Crystal record: BaPdIn (P-62m)

The starting structure is a calculated one from the Alexandria database (agm002234514).

Method
The geometry is from r2SCAN (our DFT code, 500 eV cutoff) under symmetry constraints. Single-point runs followed with the hybrid HSE06 (our DFT code). Values from PBEsol (our DFT code) and the machine-learned potential SevenNet-0 follow a separate relaxation.

Computing times, on virtual CPUs of a shared Intel Xeon server
Method | k-points | One run
r2SCAN (our DFT code) | 5×5×7 | 1.9 min on 2 CPUs
r2SCAN (VASP) | 5×5×7 | not given
PBEsol (our DFT code) | 5×5×7 | 4 min on 1 CPU
r2SCAN+D3(BJ) (our DFT code) | 5×5×7 | 3 min on 1 CPU
HSE06 (our DFT code) | 5×5×7 | 3.6 min on 8 CPUs
HISS (our DFT code) | 5×5×7 | 3.2 min on 8 CPUs
SevenNet-0 | n/a | under 1 s on 1 CPU
One run is the wall time to compute the 9-atom cell from scratch, at fixed geometry with those k-points, plus any analysis of its bands, orbitals and charges, which differs between methods.

HSE06 tends to make a metal's bands too wide and its moments too large, so a GGA is often nearer to measurement. The density of states is a broadened average over interpolated bands, and can be 20% or more from the value at the Fermi level itself.

Structure
The crystal is hexagonal (P-62m). Its primitive cell in JSON:
{"lattice_angstrom": [[7.9009, 0.0, 0.0], [-3.9504, 6.8424, 0.0], [0.0, 0.0, 4.5372]], "species": ["Pd", "Pd", "Pd", "In", "In", "In", "Ba", "Ba", "Ba"], "fractional": [[0.0, 0.0, 0.0], [0.3333, 0.6667, 0.5], [0.6667, 0.3333, 0.5], [0.7684, 0.0, 0.5], [0.2316, 0.2316, 0.5], [0.0, 0.7684, 0.5], [0.4195, 0.0, 0.0], [0.5805, 0.5805, 0.0], [0.0, 0.4195, 0.0]]}

Stability
At 0 K, PBEsol finds no imaginary vibration at the zone centre.

Properties
Property | r2SCAN | HSE06 | PBEsol | SevenNet-0
Formation energy (eV/atom) | −0.639 | n/a | −0.577 | −0.616
Volume per atom (Å³) | 27.25 | n/a | 25.95 | 27.98
Bulk modulus (GPa) | n/a | n/a | 52 | 38
Density of states at E_F (states/eV per atom) | 0.61 | 0.53 | 0.64 | n/a
Shear modulus (GPa) | n/a | n/a | 19 | 8
Debye temperature from elasticity (K) | n/a | n/a | 179 | 115

It has no band gap in r2SCAN. It has none in HSE06 or HISS either.